Relaxed structures: TaW2Mo

A uniaxial stress strained TaW2Mo along [010]. Positive strain is tensile. Indices refer to the conventional cell of the ordered crystal (P2/m). The atoms and the rest of the lattice relaxed, so that the only stress is the imposed one.

TaW2Mo (P2/m), relaxed in PBE (VASP):
{"group": "P2/m", "cell": {"a": 2.78, "b": 4.53, "c": 5.29, "beta": 100.35}, "sites": [["Mo", "1a", 0, 0, 0], ["Ta", "1g", 0.5, 0, 0.5], ["W", "2n", 0.2428, 0.5, 0.7512]]}

TaW2Mo (P2/m), -2% uniaxial strain along [010], relaxed in PBEsol (Quantum ESPRESSO):
{"group": "P2/m", "cell": {"a": 2.776, "b": 4.397, "c": 5.276, "beta": 100.18}, "sites": [["Mo", "1a", 0, 0, 0], ["Ta", "1g", 0.5, 0, 0.5], ["W", "2n", 0.2434, 0.5, 0.7518]]}

TaW2Mo (P2/m), -2% uniaxial strain along [010], relaxed in PBE (VASP):
{"group": "P2/m", "cell": {"a": 2.801, "b": 4.439, "c": 5.319, "beta": 100.22}, "sites": [["Mo", "1a", 0, 0, 0], ["Ta", "1g", 0.5, 0, 0.5], ["W", "2n", 0.2428, 0.5, 0.7518]]}

TaW2Mo (P2/m), -1% uniaxial strain along [010], relaxed in PBEsol (Quantum ESPRESSO):
{"group": "P2/m", "cell": {"a": 2.766, "b": 4.442, "c": 5.261, "beta": 100.25}, "sites": [["Mo", "1a", 0, 0, 0], ["Ta", "1g", 0.5, 0, 0.5], ["W", "2n", 0.2434, 0.5, 0.7515]]}

TaW2Mo (P2/m), -1% uniaxial strain along [010], relaxed in PBE (VASP):
{"group": "P2/m", "cell": {"a": 2.79, "b": 4.484, "c": 5.304, "beta": 100.28}, "sites": [["Mo", "1a", 0, 0, 0], ["Ta", "1g", 0.5, 0, 0.5], ["W", "2n", 0.2428, 0.5, 0.7515]]}

TaW2Mo (P2/m), +1% uniaxial strain along [010], relaxed in PBEsol (Quantum ESPRESSO):
{"group": "P2/m", "cell": {"a": 2.747, "b": 4.532, "c": 5.235, "beta": 100.39}, "sites": [["Mo", "1a", 0, 0, 0], ["Ta", "1g", 0.5, 0, 0.5], ["W", "2n", 0.2434, 0.5, 0.751]]}

TaW2Mo (P2/m), +1% uniaxial strain along [010], relaxed in PBE (VASP):
{"group": "P2/m", "cell": {"a": 2.77, "b": 4.575, "c": 5.277, "beta": 100.42}, "sites": [["Mo", "1a", 0, 0, 0], ["Ta", "1g", 0.5, 0, 0.5], ["W", "2n", 0.2428, 0.5, 0.751]]}

TaW2Mo (P2/m), +2% uniaxial strain along [010], relaxed in PBEsol (Quantum ESPRESSO):
{"group": "P2/m", "cell": {"a": 2.738, "b": 4.577, "c": 5.224, "beta": 100.46}, "sites": [["Mo", "1a", 0, 0, 0], ["Ta", "1g", 0.5, 0, 0.5], ["W", "2n", 0.2434, 0.5, 0.7508]]}

TaW2Mo (P2/m), +2% uniaxial strain along [010], relaxed in PBE (VASP):
{"group": "P2/m", "cell": {"a": 2.761, "b": 4.62, "c": 5.266, "beta": 100.5}, "sites": [["Mo", "1a", 0, 0, 0], ["Ta", "1g", 0.5, 0, 0.5], ["W", "2n", 0.2428, 0.5, 0.7507]]}

TaW2Mo (P2/m), +2% uniaxial strain along [010], relaxed in r2SCAN (VASP):
{"group": "P2/m", "cell": {"a": 2.749, "b": 4.605, "c": 5.246, "beta": 100.55}, "sites": [["Mo", "1a", 0, 0, 0], ["Ta", "1g", 0.5, 0, 0.5], ["W", "2n", 0.2424, 0.5, 0.7506]]}

TaW2Mo (P2/m), +2% uniaxial strain along [010], other dimensions held, relaxed in PBEsol (Quantum ESPRESSO):
{"group": "P2/m", "cell": {"a": 2.757, "b": 4.577, "c": 5.247, "beta": 100.32}, "sites": [["Mo", "1a", 0, 0, 0], ["Ta", "1g", 0.5, 0, 0.5], ["W", "2n", 0.2432, 0.5, 0.7509]]}

TaW2Mo (P2/m), +2% uniaxial strain along [010], other dimensions held, relaxed in PBE (VASP):
{"group": "P2/m", "cell": {"a": 2.78, "b": 4.62, "c": 5.29, "beta": 100.35}, "sites": [["Mo", "1a", 0, 0, 0], ["Ta", "1g", 0.5, 0, 0.5], ["W", "2n", 0.2426, 0.5, 0.7508]]}
